Relaxed structures: GaSb

One point defect at a time was put into GaSb: Ga-on-Sb antisite; Li interstitial; Ar interstitial. The perfect cell has 32 atoms. Its lattice was held, and the atoms relaxed.

A neutral Ga-on-Sb antisite in GaSb (F-43m), 32-atom cell, relaxed in r2SCAN (VASP):
{"group": "I-43m", "cell": {"a": 12.271}, "sites": [["Ga", "2a", 0, 0, 0], ["Ga", "8c", 0.1155, 0.1155, 0.8845], ["Ga", "24g", 0.1257, 0.1257, 0.3742], ["Sb", "6b", 0, 0, 0.5], ["Sb", "24g", 0.0021, 0.2482, 0.7518]]}

A neutral Ga-on-Sb antisite in GaSb (F-43m), 32-atom cell, relaxed in PBEsol (VASP):
{"group": "I-43m", "cell": {"a": 12.23}, "sites": [["Ga", "2a", 0, 0, 0], ["Ga", "8c", 0.1153, 0.1153, 0.8847], ["Ga", "24g", 0.1257, 0.1257, 0.3742], ["Sb", "6b", 0, 0, 0.5], ["Sb", "24g", 0.0024, 0.2481, 0.7519]]}

A neutral Li interstitial in GaSb (F-43m), 32-atom cell, relaxed in r2SCAN (VASP):
{"group": "I-43m", "cell": {"a": 12.271}, "sites": [["Ga", "8c", 0.129, 0.129, 0.129], ["Ga", "24g", 0.1241, 0.375, 0.375], ["Li", "2a", 0, 0, 0], ["Sb", "8c", 0.2478, 0.2478, 0.7522], ["Sb", "12d", 0, 0.25, 0.5], ["Sb", "12e", 0, 0, 0.2507]]}

A neutral Ar interstitial in GaSb (F-43m), 32-atom cell, relaxed in r2SCAN (VASP):
{"group": "I-43m", "cell": {"a": 12.271}, "sites": [["Ar", "2a", 0, 0, 0], ["Ga", "8c", 0.1327, 0.1327, 0.1327], ["Ga", "24g", 0.1222, 0.3758, 0.3758], ["Sb", "8c", 0.2444, 0.2444, 0.7556], ["Sb", "12d", 0, 0.25, 0.5], ["Sb", "12e", 0, 0, 0.2566]]}

A neutral Ar interstitial in GaSb (F-43m), 32-atom cell, relaxed in PBEsol (VASP):
{"group": "I-43m", "cell": {"a": 12.23}, "sites": [["Ar", "2a", 0, 0, 0], ["Ga", "8c", 0.1327, 0.1327, 0.1327], ["Ga", "24g", 0.1223, 0.3758, 0.3758], ["Sb", "8c", 0.2442, 0.2442, 0.7558], ["Sb", "12d", 0, 0.25, 0.5], ["Sb", "12e", 0, 0, 0.2559]]}
